Relaxed structures: Zr4O

One point defect at a time was put into Zr4O: O vacancy (site 1 of 2); O vacancy (site 2 of 2); Zr vacancy (14-fold site). The perfect cell has 30 atoms. Its lattice was held, and the atoms relaxed.

Zr4O (R-3), relaxed in r2SCAN:
{"group": "R-3", "cell": {"a": 5.653, "c": 31.118}, "sites": [["O", "3a", 0, 0, 0], ["O", "6c", 0, 0, 0.25], ["Zr", "18f", 0.0011, 0.3301, 0.2076], ["Zr", "18f", 0.0016, 0.3427, 0.3747]]}

Zr4O (R-3), relaxed in PBEsol:
{"group": "R-3", "cell": {"a": 5.581, "c": 30.849}, "sites": [["O", "3a", 0, 0, 0], ["O", "6c", 0, 0, 0.2499], ["Zr", "18f", 0.0008, 0.6699, 0.2077], ["Zr", "18f", 0.0016, 0.6597, 0.3748]]}

A neutral O vacancy (site 1 of 2) in Zr4O (R-3), 30-atom cell, relaxed in r2SCAN:
{"group": "R-3", "cell": {"a": 5.653, "c": 62.235}, "sites": [["O", "3b", 0, 0, 0.5], ["O", "6c", 0, 0, 0.125], ["O", "6c", 0, 0, 0.375], ["Zr", "18f", 0.0001, 0.6712, 0.6038], ["Zr", "18f", 0.0001, 0.3288, 0.6463], ["Zr", "18f", 0.0013, 0.3301, 0.8962], ["Zr", "18f", 0.0016, 0.3428, 0.8127]]}

A neutral O vacancy (site 1 of 2) in Zr4O (R-3), 30-atom cell, relaxed in PBEsol:
{"group": "R-3", "cell": {"a": 5.581, "c": 61.697}, "sites": [["O", "3b", 0, 0, 0.5], ["O", "6c", 0, 0, 0.1248], ["O", "6c", 0, 0, 0.3749], ["Zr", "18f", 0.0001, 0.3296, 0.3537], ["Zr", "18f", 0.0003, 0.3297, 0.6039], ["Zr", "18f", 0.0012, 0.6702, 0.8963], ["Zr", "18f", 0.0016, 0.6594, 0.8126]]}

A neutral O vacancy (site 2 of 2) in Zr4O (R-3), 30-atom cell, relaxed in r2SCAN:
{"group": "R3", "cell": {"a": 5.653, "c": 62.235}, "sites": [["O", "3a", 0, 0, 0.0001], ["O", "3a", 0, 0, 0.3751], ["O", "3a", 0, 0, 0.5], ["O", "3a", 0, 0, 0.625], ["O", "3a", 0, 0, 0.8748], ["Zr", "9b", 0.0006, 0.3309, 0.3961], ["Zr", "9b", 0.001, 0.6676, 0.7709], ["Zr", "9b", 0.001, 0.3299, 0.8961], ["Zr", "9b", 0.0017, 0.3428, 0.3127], ["Zr", "9b", 0.0032, 0.336, 0.1456], ["Zr", "9b", 0.0044, 0.6679, 0.2705], ["Zr", "9b", 0.0083, 0.6748, 0.5207], ["Zr", "9b", 0.0095, 0.6746, 0.0207]]}

A neutral O vacancy (site 2 of 2) in Zr4O (R-3), 30-atom cell, relaxed in PBEsol:
{"group": "R3", "cell": {"a": 5.581, "c": 61.697}, "sites": [["O", "3a", 0, 0, 0.1251], ["O", "3a", 0, 0, 0.375], ["O", "3a", 0, 0, 0.5001], ["O", "3a", 0, 0, 0.6248], ["O", "3a", 0, 0, 0.9999], ["Zr", "9b", 0.0001, 0.6659, 0.5625], ["Zr", "9b", 0.0002, 0.6591, 0.8126], ["Zr", "9b", 0.0007, 0.3315, 0.5211], ["Zr", "9b", 0.001, 0.6701, 0.3962], ["Zr", "9b", 0.0014, 0.6594, 0.3125], ["Zr", "9b", 0.0022, 0.3349, 0.2705], ["Zr", "9b", 0.0035, 0.3361, 0.7706], ["Zr", "9b", 0.0086, 0.335, 0.0206]]}

A neutral Zr vacancy (14-fold site) in Zr4O (R-3), 30-atom cell, relaxed in r2SCAN:
29
Lattice="2.8264 4.8954 0 -2.8264 4.8954 0 0 3.2636 20.7451" pbc="T T T"
O -2.737 4.762 0.018
Zr 0.983 4.991 1.151
Zr -1.893 6.508 1.21
Zr 0.886 8.156 1.388
O -0.047 6.508 2.561
Zr -0.945 4.913 3.867
Zr 1.845 6.477 3.862
Zr -0.981 8.117 3.896
Zr 0.95 4.888 6.444
Zr -1.92 6.502 6.435
Zr 0.927 8.173 6.448
O -0.011 9.787 7.773
Zr -0.98 4.937 9.09
Zr 1.863 6.48 9.091
Zr -0.902 8.167 9.088
O -0.005 6.534 10.383
Zr 0.89 4.898 11.673
Zr -1.866 6.585 11.681
Zr 0.973 8.134 11.671
O -0.01 3.282 12.99
Zr -0.913 4.918 14.322
Zr 1.92 6.551 14.324
Zr -0.971 8.179 14.312
Zr 0.941 8.176 16.783
Zr 0.908 4.903 16.901
Zr -1.827 6.503 16.943
O 0.114 6.638 18.122
Zr 1.851 6.58 19.442
Zr -0.973 8.034 19.48

A neutral Zr vacancy (14-fold site) in Zr4O (R-3), 30-atom cell, relaxed in PBEsol:
29
Lattice="2.7904 4.833 0 -2.7904 4.833 0 0 3.222 20.5658" pbc="T T T"
O -2.715 4.737 0.005
Zr 0.966 4.939 1.144
Zr -1.866 6.44 1.19
Zr 0.885 8.068 1.371
O -0.048 6.432 2.536
Zr -0.94 4.852 3.831
Zr 1.823 6.4 3.828
Zr -0.972 8.025 3.855
Zr 0.932 4.832 6.388
Zr -1.893 6.429 6.38
Zr 0.915 8.067 6.392
O -0.012 9.665 7.7
Zr -0.966 4.872 9.006
Zr 1.842 6.401 9.01
Zr -0.896 8.062 9.005
O -0.005 6.449 10.295
Zr 0.882 4.831 11.577
Zr -1.843 6.492 11.588
Zr 0.959 8.03 11.579
O -0.007 3.234 12.887
Zr -0.903 4.852 14.195
Zr 1.887 6.458 14.199
Zr -0.951 8.07 14.191
Zr 0.947 8.061 16.651
Zr 0.908 4.823 16.765
Zr -1.806 6.402 16.8
O 0.102 6.519 17.969
Zr 1.83 6.496 19.278
Zr -0.959 7.931 19.301
